Monoclinic AgInSn from first principles

The starting structure is a calculated one from the Alexandria database (agm003031705).

The geometry is from PBEsol (our DFT code, 420 eV cutoff) under symmetry constraints. Values from the hybrid HSE06 (our DFT code) follow a separate relaxation.

Computing times, on virtual CPUs of a shared AMD EPYC server
Method | k-points | One run
PBEsol (our DFT code) | 6×13×6 | 66 s on 1 CPU
r2SCAN+SOC (our DFT code) | 6×13×6 | 2.4 min on 2 CPUs
HSE06 (our DFT code) | 5×11×5 | 78 s on 6 CPUs
One run is the wall time to compute the 6-atom cell from scratch, at fixed geometry with those k-points, plus any analysis of its bands, orbitals and charges, which differs between methods.

The plasma energy is the unscreened one, from the bands' slopes on the Fermi surface, which was sampled on a fine grid of its own, and not on the k-mesh. It is not the plasmon's energy, which is shifted by transitions between bands. Among metals that have been measured, Drude fits to optical data mostly come within 10% of such values for simple and noble metals. They are up to about 40% lower for transition metals and their compounds, and lower still for strongly correlated ones. The mean over directions is a root mean square. The resistivity is only the part that phonons cause in a perfect, ordered crystal, by the Boltzmann equation with harmonic phonons and no thermal expansion. In tests, half of 74 compounds measured 1.1 to 2 times r2SCAN's value, or 1.2 to 2.1 times PBEsol's, in part from their defects. A quarter measured more, carbides often several times as much, and a few about a third less than was computed. The mean over directions is the inverse of the mean conductivity, and is near a polycrystal's value. HSE06 tends to make a metal's bands too wide and its moments too large, so a GGA is often nearer to measurement.

The crystal is monoclinic (P2/m). Its primitive cell in POSCAR format:
AgInSn
1.0
6.6852 0 -0.031
0 3.0859 0
-1.7822 0 6.5406
Ag In Sn
2 2 2
Direct
0.9992 0 0.2233
0.0008 0 0.7767
0.3112 0.5 0.0852
0.6888 0.5 0.9148
0.2771 0.5 0.5735
0.7229 0.5 0.4265

At 0 K, PBEsol finds no imaginary vibration in a supercell of 96 atoms.

Formation energy (eV/atom): PBEsol gives −0.017, HSE06 gives 0.035
Volume per atom (Å³): PBEsol gives 22.46, HSE06 gives 23.40
Resistivity from phonons at 300 K (mean over directions), in μΩ cm: PBEsol gives 15.5
Drude plasma energy (mean over directions), in eV: PBEsol gives 7.09

It has no band gap in PBEsol, and the states at the Fermi level are mainly Sn p and In p. It has none in HSE06 either. BEEF-vdW in the program VASP disagrees on the volume per atom, giving 25.05 Å³.